Relaxed structures: Ba5Mg

Films of Ba5Mg with (110) faces were cut to different thicknesses. Each has the bulk's composition, and bare surfaces. The in-plane lattice was held at the bulk's, and all atoms relaxed.

Ba5Mg (P4/mmm), relaxed in r2SCAN+D3(BJ):
{"group": "P4/mmm", "cell": {"a": 4.394, "c": 17.792}, "sites": [["Ba", "1a", 0, 0, 0], ["Ba", "2g", 0, 0, 0.3831], ["Ba", "2h", 0.5, 0.5, 0.1907], ["Mg", "1d", 0.5, 0.5, 0.5]]}

The (110) surface of Ba5Mg (P4/mmm), 6.1 Å film, relaxed in r2SCAN:
12
Lattice="17.9581 0 0 0 6.2749 0 0 0 16.0747" pbc="T T F"
Ba 0 3.137 6.447
Ba 6.749 3.137 6.44
Ba 11.209 3.137 6.44
Ba 3.367 0 6.453
Ba 14.591 0 6.453
Mg 8.979 0 6.831
Mg 8.979 3.137 9.244
Ba 0 0 9.628
Ba 6.749 0 9.634
Ba 11.209 0 9.634
Ba 3.367 3.137 9.621
Ba 14.591 3.137 9.621

The (110) surface of Ba5Mg (P4/mmm), 6.1 Å film, relaxed in PBEsol:
12
Lattice="16.568 0 0 0 6.1457 0 0 0 16.0747" pbc="T T F"
Ba 3.035 0 6.495
Ba 13.533 0 6.495
Ba 0 3.073 6.468
Ba 6.142 3.073 6.46
Ba 10.426 3.073 6.46
Mg 8.284 0 6.838
Mg 8.284 3.073 9.236
Ba 0 0 9.606
Ba 6.142 0 9.615
Ba 10.426 0 9.615
Ba 3.035 3.073 9.579
Ba 13.533 3.073 9.579

The (110) surface of Ba5Mg (P4/mmm), 9.2 Å film, relaxed in r2SCAN:
18
Lattice="17.9581 0 0 0 6.2749 0 0 0 19.1495" pbc="T T F"
Ba 3.378 0 6.372
Ba 14.58 0 6.372
Ba 0 3.137 6.412
Ba 6.844 3.137 6.491
Ba 11.114 3.137 6.491
Mg 8.979 0 6.651
Ba 0 0 9.575
Ba 6.802 0 9.575
Ba 11.156 0 9.575
Ba 3.425 3.137 9.575
Mg 8.979 3.137 9.575
Ba 14.533 3.137 9.575
Mg 8.979 0 12.499
Ba 0 3.137 12.737
Ba 6.844 3.137 12.659
Ba 11.114 3.137 12.659
Ba 3.378 0 12.777
Ba 14.58 0 12.777

The (110) surface of Ba5Mg (P4/mmm), 9.2 Å film, relaxed in PBEsol:
18
Lattice="16.568 0 0 0 6.1457 0 0 0 19.1495" pbc="T T F"
Ba 3.063 0 6.475
Ba 13.505 0 6.475
Ba 0 3.073 6.538
Ba 6.219 3.073 6.531
Ba 10.349 3.073 6.531
Mg 8.284 0 6.683
Ba 0 0 9.575
Ba 6.208 0 9.575
Ba 10.36 0 9.575
Ba 3.123 3.073 9.575
Mg 8.284 3.073 9.575
Ba 13.445 3.073 9.575
Mg 8.284 0 12.466
Ba 0 3.073 12.612
Ba 6.219 3.073 12.618
Ba 10.349 3.073 12.618
Ba 3.063 0 12.675
Ba 13.505 0 12.675

The (110) surface of Ba5Mg (P4/mmm), 12.3 Å film, relaxed in r2SCAN:
24
Lattice="17.9581 0 0 0 6.2749 0 0 0 22.2242" pbc="T T F"
Ba 3.417 0 6.33
Ba 14.541 0 6.33
Ba 0 3.137 6.302
Ba 6.832 3.137 6.396
Ba 11.126 3.137 6.396
Mg 8.979 0 6.652
Mg 8.979 3.137 9.351
Ba 0 0 9.499
Ba 3.401 3.137 9.505
Ba 14.557 3.137 9.505
Ba 6.853 0 9.581
Ba 11.105 0 9.581
Ba 6.853 3.137 12.643
Ba 11.105 3.137 12.643
Ba 3.401 0 12.719
Ba 14.557 0 12.719
Ba 0 3.137 12.726
Mg 8.979 0 12.873
Mg 8.979 3.137 15.572
Ba 6.832 0 15.828
Ba 11.126 0 15.828
Ba 0 0 15.922
Ba 3.417 3.137 15.894
Ba 14.541 3.137 15.894

The (110) surface of Ba5Mg (P4/mmm), 12.3 Å film, relaxed in PBEsol:
24
Lattice="16.568 0 0 0 6.1457 0 0 0 22.2242" pbc="T T F"
Ba 0 3.073 6.434
Ba 3.078 0 6.471
Ba 13.49 0 6.471
Ba 6.204 3.073 6.484
Ba 10.364 3.073 6.484
Mg 8.284 0 6.748
Mg 8.284 3.073 9.408
Ba 0 0 9.558
Ba 6.222 0 9.614
Ba 10.346 0 9.614
Ba 3.072 3.073 9.555
Ba 13.496 3.073 9.555
Ba 6.222 3.073 12.61
Ba 10.346 3.073 12.61
Ba 3.072 0 12.669
Ba 13.496 0 12.669
Ba 0 3.073 12.667
Mg 8.284 0 12.816
Mg 8.284 3.073 15.476
Ba 6.204 0 15.74
Ba 10.364 0 15.74
Ba 0 0 15.79
Ba 3.078 3.073 15.753
Ba 13.49 3.073 15.753

The (110) surface of Ba5Mg (P4/mmm), 12.3 Å film, relaxed in r2SCAN+D3(BJ):
24
Lattice="17.7842 0 0 0 6.2156 0 0 0 22.2242" pbc="T T F"
Ba 3.381 0 6.329
Ba 14.403 0 6.329
Ba 0 3.108 6.294
Ba 6.756 3.108 6.405
Ba 11.029 3.108 6.405
Mg 8.892 0 6.686
Mg 8.892 3.108 9.354
Ba 0 0 9.499
Ba 3.355 3.108 9.507
Ba 14.429 3.108 9.507
Ba 6.77 0 9.596
Ba 11.015 0 9.596
Ba 6.77 3.108 12.628
Ba 11.015 3.108 12.628
Ba 3.355 0 12.717
Ba 14.429 0 12.717
Ba 0 3.108 12.725
Mg 8.892 0 12.87
Mg 8.892 3.108 15.539
Ba 6.756 0 15.819
Ba 11.029 0 15.819
Ba 0 0 15.93
Ba 3.381 3.108 15.895
Ba 14.403 3.108 15.895
